CaSeS (Cmcm)

CaSeS was derived from BaSeS (Cmcm) by replacing Ba by Ca.

VASP relaxed the cell in HSE06+D3, with PBE PAW potentials (S, Ca_sv, Se), a 520 eV cutoff, Gaussian smearing of 0.1 eV, 25% exact exchange screened at 0.2 1/Å, and energies, forces and stresses corrected to twice the k-points along each axis by r2SCAN's change. That geometry also served for the hybrid HSEsol (VASP). A copy was also relaxed with r2SCAN+D3(BJ) (VASP) and rev-vdW-DF2 (Quantum ESPRESSO).

Computing times, on virtual CPUs of a shared Intel Xeon server
Method | k-points | One run
HSE06+D3 (VASP) | 4×4×4 | not given
rev-vdW-DF2 (Quantum ESPRESSO) | 9×9×9 | 2.9 min on 16 CPUs
r2SCAN+D3(BJ) (VASP) | 9×9×9 | not given
HSEsol (VASP) | 5×5×5 | not given
One run is the wall time to compute the 6-atom cell from scratch, at fixed geometry with those k-points, plus any analysis of its bands, orbitals and charges, which differs between methods. Semilocal runs correct the energies, forces and stresses of HSE06+D3 (VASP) for a coarse k-mesh, and a single run's time leaves them out.

A machine-learned potential finds that this structure, once disturbed, distorts and gains at least 72 meV per atom. The formation energy's elemental references include the S8 molecule. HSE06+D3 (VASP): In tests on layered crystals, this functional mostly had a layer's own lattice within 1%, but put the layers 2 to 3% too far apart. HSEsol is HSE06's screened hybrid on PBEsol in place of PBE. The HSE06+D3 k-mesh is coarse, which can put its gap about 0.05 eV off. The density of states is a broadened average over interpolated bands, and can be 20% or more from the value at the Fermi level itself.

Property | Method and value
Band gap (eV) | HSE06+D3 gives 1.22, r2SCAN+D3(BJ) gives 0.49, HSEsol gives 1.11, rev-vdW-DF2 gives 0.00
Formation energy (eV/atom) | r2SCAN+D3(BJ) gives −1.453, rev-vdW-DF2 gives −1.334
Volume per atom (Å³) | HSE06+D3 gives 25.19, r2SCAN+D3(BJ) gives 24.51, rev-vdW-DF2 gives 24.26
Density of states at E_F (states/eV per atom) | rev-vdW-DF2 gives 0.04
Highest phonon at Γ (cm⁻¹) | rev-vdW-DF2 gives 340

In HSE06+D3 the conduction edge is mainly Se p and S p.

At 0 K, rev-vdW-DF2 finds it unstable, with imaginary vibration at the zone centre (down to 44i cm⁻¹).

The crystal is orthorhombic (Cmcm). Its primitive cell in POSCAR format:
CaSeS
1.0
0 0 -3.8694
-3.8757 0 0
-1.9378 10.0796 0
S Se Ca
2 2 2
Direct
0.75 0.6817 0.6366
0.25 0.3183 0.3634
0.75 0.5685 0.8631
0.25 0.4315 0.1369
0.75 0.8659 0.2682
0.25 0.1341 0.7318